Relaxed structures: MgLa2GeO6

In MgLa2GeO6, one Mg atom in 4 was replaced by Cu, Ag or In. All runs used one cell of 40 atoms, in which the atoms and the lattice relaxed.

Cu substituting for Mg in MgLa2GeO6 (R-3), 1 in 4, spin-polarized, relaxed in r2SCAN:
{"group": "R-3", "cell": {"a": 11.059, "c": 13.323}, "sites": [["Cu", "3a", 0, 0, 0], ["Ge", "3b", 0, 0, 0.5], ["Ge", "9d", 0, 0.5, 0.5], ["La", "6c", 0, 0, 0.2482], ["La", "18f", 0.0015, 0.5003, 0.2513], ["Mg", "9e", 0, 0.5, 0], ["O", "18f", 0.006, 0.2235, 0.7541], ["O", "18f", 0.0095, 0.7257, 0.7504], ["O", "18f", 0.0524, 0.1595, 0.419], ["O", "18f", 0.0543, 0.8792, 0.9141]]}

Cu substituting for Mg in MgLa2GeO6 (R-3), 1 in 4, spin-polarized, relaxed in PBEsol:
{"group": "R-3", "cell": {"a": 11.041, "c": 13.24}, "sites": [["Cu", "3a", 0, 0, 0], ["Ge", "3b", 0, 0, 0.5], ["Ge", "9d", 0, 0.5, 0.5], ["La", "6c", 0, 0, 0.2479], ["La", "18f", 0.0015, 0.5001, 0.2516], ["Mg", "9e", 0, 0.5, 0], ["O", "18f", 0.0059, 0.2213, 0.7536], ["O", "18f", 0.0092, 0.7235, 0.7501], ["O", "18f", 0.0501, 0.1597, 0.4186], ["O", "18f", 0.0521, 0.8773, 0.9147]]}

Ag substituting for Mg in MgLa2GeO6 (R-3), 1 in 4, spin-polarized, relaxed in r2SCAN:
{"group": "R-3", "cell": {"a": 11.163, "c": 13.397}, "sites": [["Ag", "3a", 0, 0, 0], ["Ge", "3b", 0, 0, 0.5], ["Ge", "9d", 0, 0.5, 0.5], ["La", "6c", 0, 0, 0.2465], ["La", "18f", 0.0091, 0.5012, 0.2526], ["Mg", "9e", 0, 0.5, 0], ["O", "18f", 0.0003, 0.2169, 0.7604], ["O", "18f", 0.0169, 0.7279, 0.7427], ["O", "18f", 0.045, 0.8613, 0.9109], ["O", "18f", 0.0603, 0.1598, 0.4194]]}

Ag substituting for Mg in MgLa2GeO6 (R-3), 1 in 4, spin-polarized, relaxed in PBEsol:
{"group": "R-3", "cell": {"a": 11.141, "c": 13.311}, "sites": [["Ag", "3a", 0, 0, 0], ["Ge", "3b", 0, 0, 0.5], ["Ge", "9d", 0, 0.5, 0.5], ["La", "6c", 0, 0, 0.246], ["La", "18f", 0.0096, 0.5011, 0.2531], ["Mg", "9e", 0, 0.5, 0], ["O", "18f", 0.0001, 0.7851, 0.2397], ["O", "18f", 0.0169, 0.7265, 0.7421], ["O", "18f", 0.0427, 0.8593, 0.9117], ["O", "18f", 0.0586, 0.1601, 0.419]]}

In substituting for Mg in MgLa2GeO6 (R-3), 1 in 4, relaxed in r2SCAN:
{"group": "R-3", "cell": {"a": 11.188, "c": 13.466}, "sites": [["Ge", "3b", 0, 0, 0.5], ["Ge", "9d", 0, 0.5, 0.5], ["In", "3a", 0, 0, 0], ["La", "6c", 0, 0, 0.2501], ["La", "18f", 0.0106, 0.5016, 0.2521], ["Mg", "9e", 0, 0.5, 0], ["O", "18f", 0.0007, 0.2169, 0.7589], ["O", "18f", 0.0161, 0.7266, 0.7427], ["O", "18f", 0.0454, 0.8649, 0.9114], ["O", "18f", 0.0594, 0.1595, 0.4198]]}

In substituting for Mg in MgLa2GeO6 (R-3), 1 in 4, relaxed in PBEsol:
{"group": "R-3", "cell": {"a": 11.164, "c": 13.399}, "sites": [["Ge", "3b", 0, 0, 0.5], ["Ge", "9d", 0, 0.5, 0.5], ["In", "3a", 0, 0, 0], ["La", "6c", 0, 0, 0.2497], ["La", "18f", 0.0114, 0.5015, 0.2527], ["Mg", "9e", 0, 0.5, 0], ["O", "18f", 0.0002, 0.215, 0.7588], ["O", "18f", 0.0168, 0.7253, 0.7412], ["O", "18f", 0.0422, 0.8628, 0.9113], ["O", "18f", 0.0584, 0.16, 0.4195]]}
